Relaxed structures: PbZrO2Br2

In PbZrO2Br2, every Pb atom was replaced by Sr or Cd. Each began in the structure of PbZrO2Br2, and the atoms and the lattice relaxed within its symmetry.

CdZrO2Br2 (P4mm), held on the lattice of PbZrO2Br2, relaxed in PBE+D3(BJ):
{"group": "P4mm", "cell": {"a": 3.761, "c": 8.68}, "sites": [["Br", "1a", 0, 0, 0.3155], ["Br", "1b", 0.5, 0.5, 0.6785], ["Cd", "1b", 0.5, 0.5, 0.155], ["O", "2c", 0, 0.5, 0.9827], ["Zr", "1a", 0, 0, 0.8857]]}
